Relaxed structures: La3MnFeSb3O14

In La3MnFeSb3O14, every La atom was replaced by Y, Lu or Bi. Each began in the structure of La3MnFeSb3O14, and the atoms and the lattice relaxed within its symmetry.

Y3MnFeSb3O14 (R-3m), spin-polarized, relaxed in PBEsol (VASP):
{"group": "R-3m", "cell": {"a": 7.385, "c": 17.124}, "sites": [["Fe", "3a", 0, 0, 0], ["Mn", "3b", 0, 0, 0.5], ["O", "6c", 0, 0, 0.1162], ["O", "18h", 0.0322, 0.5161, 0.1134], ["O", "18h", 0.0622, 0.5311, 0.3556], ["Sb", "9e", 0, 0.5, 0], ["Y", "9d", 0, 0.5, 0.5]]}

Lu3MnFeSb3O14 (R-3m), spin-polarized, not the ground state, relaxed in PBEsol (VASP):
{"group": "R-3m", "cell": {"a": 7.343, "c": 17.015}, "sites": [["Fe", "3a", 0, 0, 0], ["Lu", "9d", 0, 0.5, 0.5], ["Mn", "3b", 0, 0, 0.5], ["O", "6c", 0, 0, 0.1175], ["O", "18h", 0.0301, 0.5151, 0.1142], ["O", "18h", 0.0603, 0.5301, 0.3563], ["Sb", "9e", 0, 0.5, 0]]}

Bi3MnFeSb3O14 (R-3m), spin-polarized, not the ground state, relaxed in PBEsol (VASP):
{"group": "R-3m", "cell": {"a": 7.469, "c": 17.638}, "sites": [["Bi", "9d", 0, 0.5, 0.5], ["Fe", "3a", 0, 0, 0], ["Mn", "3b", 0, 0, 0.5], ["O", "6c", 0, 0, 0.1095], ["O", "18h", 0.0441, 0.522, 0.1106], ["O", "18h", 0.0649, 0.5324, 0.3539], ["Sb", "9e", 0, 0.5, 0]]}

Lu3MnFeSb3O14 (R-3m), held on the lattice of La3MnFeSb3O14, spin-polarized, relaxed in PBEsol (VASP):
{"group": "R-3m", "cell": {"a": 7.556, "c": 17.598}, "sites": [["Fe", "3a", 0, 0, 0], ["Lu", "9d", 0, 0.5, 0.5], ["Mn", "3b", 0, 0, 0.5], ["O", "6c", 0, 0, 0.1161], ["O", "18h", 0.0291, 0.5146, 0.1127], ["O", "18h", 0.0654, 0.5327, 0.3558], ["Sb", "9e", 0, 0.5, 0]]}
